Relaxed structures: TiSiC2

In TiSiC2, every Ti atom was replaced by Zr, Nb, Hf or Ta. Each began in the structure of TiSiC2, and the atoms and the lattice relaxed within its symmetry.

TaSiC2 (P63mc), held on the lattice of TiSiC2, relaxed in PBE (Quantum ESPRESSO):
{"group": "P6_3mc", "cell": {"a": 3.237, "c": 10.413}, "sites": [["C", "2a", 0, 0, 0.017], ["C", "2b", "1/3", "2/3", 0.7383], ["Si", "2b", "1/3", "2/3", 0.5565], ["Ta", "2a", 0, 0, 0.3121]]}
